Relaxed structures: Pb4SSe2Te

One point defect at a time was put into Pb4SSe2Te: Se-on-Te antisite; Pb vacancy (next to 6 Se). The perfect cell has 32 atoms. Its lattice was held, and the atoms relaxed.

A neutral Se-on-Te antisite in Pb4SSe2Te (R3m), 32-atom cell, relaxed in r2SCAN:
{"group": "R3m", "cell": {"a": 8.79, "c": 43.021}, "sites": [["Pb", "3a", 0, 0, 0.0026], ["Pb", "3a", 0, 0, 0.254], ["Pb", "3a", 0, 0, 0.4941], ["Pb", "3a", 0, 0, 0.7515], ["Pb", "9b", 0.0028, 0.5014, 0.0029], ["Pb", "9b", 0.0061, 0.5031, 0.7528], ["Pb", "9b", 0.0141, 0.5071, 0.4964], ["Pb", "9b", 0.1681, 0.3362, 0.5865], ["S", "3a", 0, 0, 0.1221], ["S", "9b", 0.1669, 0.3339, 0.4551], ["Se", "3a", 0, 0, 0.3749], ["Se", "3a", 0, 0, 0.6238], ["Se", "3a", 0, 0, 0.8713], ["Se", "9b", 0.0001, 0.5, 0.3756], ["Se", "9b", 0.0004, 0.5002, 0.6265], ["Te", "9b", 0.1667, 0.3334, 0.2062]]}

A neutral Se-on-Te antisite in Pb4SSe2Te (R3m), 32-atom cell, relaxed in PBEsol:
{"group": "R3m", "cell": {"a": 8.676, "c": 42.482}, "sites": [["Pb", "3a", 0, 0, 0.2511], ["Pb", "3a", 0, 0, 0.5022], ["Pb", "3a", 0, 0, 0.7536], ["Pb", "3a", 0, 0, 0.9935], ["Pb", "9b", 0.002, 0.501, 0.2517], ["Pb", "9b", 0.009, 0.5045, 0.9951], ["Pb", "9b", 0.1674, 0.3348, 0.8351], ["Pb", "9b", 0.171, 0.3419, 0.0853], ["S", "3a", 0, 0, 0.6243], ["S", "9b", 0.1668, 0.3335, 0.9559], ["Se", "3a", 0, 0, 0.125], ["Se", "3a", 0, 0, 0.373], ["Se", "3a", 0, 0, 0.8763], ["Se", "9b", 0.0001, 0.5, 0.8765], ["Se", "9b", 0.0003, 0.5001, 0.1274], ["Te", "9b", 0.1667, 0.3333, 0.7068]]}

A neutral Pb vacancy (next to 6 Se) in Pb4SSe2Te (R3m), 32-atom cell, relaxed in r2SCAN:
{"group": "R3m", "cell": {"a": 8.79, "c": 43.021}, "sites": [["Pb", "3a", 0, 0, 0.2545], ["Pb", "3a", 0, 0, 0.4932], ["Pb", "3a", 0, 0, 0.7486], ["Pb", "9b", 0.003, 0.5015, 0.7501], ["Pb", "9b", 0.1673, 0.3346, 0.8275], ["Pb", "9b", 0.1674, 0.3348, 0.336], ["Pb", "9b", 0.169, 0.338, 0.5882], ["S", "3a", 0, 0, 0.1218], ["S", "9b", 0.0166, 0.5083, 0.1232], ["Se", "3a", 0, 0, 0.3758], ["Se", "3a", 0, 0, 0.6271], ["Se", "9b", 0.0118, 0.5059, 0.3771], ["Se", "9b", 0.1726, 0.3453, 0.9594], ["Te", "3a", 0, 0, 0.8732], ["Te", "9b", 0.167, 0.3341, 0.2065]]}

A neutral Pb vacancy (next to 6 Se) in Pb4SSe2Te (R3m), 32-atom cell, relaxed in PBEsol:
{"group": "R3m", "cell": {"a": 8.676, "c": 42.482}, "sites": [["Pb", "3a", 0, 0, 0.2489], ["Pb", "3a", 0, 0, 0.7555], ["Pb", "3a", 0, 0, 0.9935], ["Pb", "9b", 0.0035, 0.5017, 0.2498], ["Pb", "9b", 0.1669, 0.3339, 0.3269], ["Pb", "9b", 0.1673, 0.3346, 0.8356], ["Pb", "9b", 0.1687, 0.3374, 0.0877], ["S", "3a", 0, 0, 0.6219], ["S", "9b", 0.0083, 0.5041, 0.6229], ["Se", "3a", 0, 0, 0.1274], ["Se", "3a", 0, 0, 0.8762], ["Se", "9b", 0.007, 0.5035, 0.8767], ["Se", "9b", 0.1698, 0.3396, 0.4604], ["Te", "3a", 0, 0, 0.3734], ["Te", "9b", 0.0005, 0.5002, 0.3736]]}
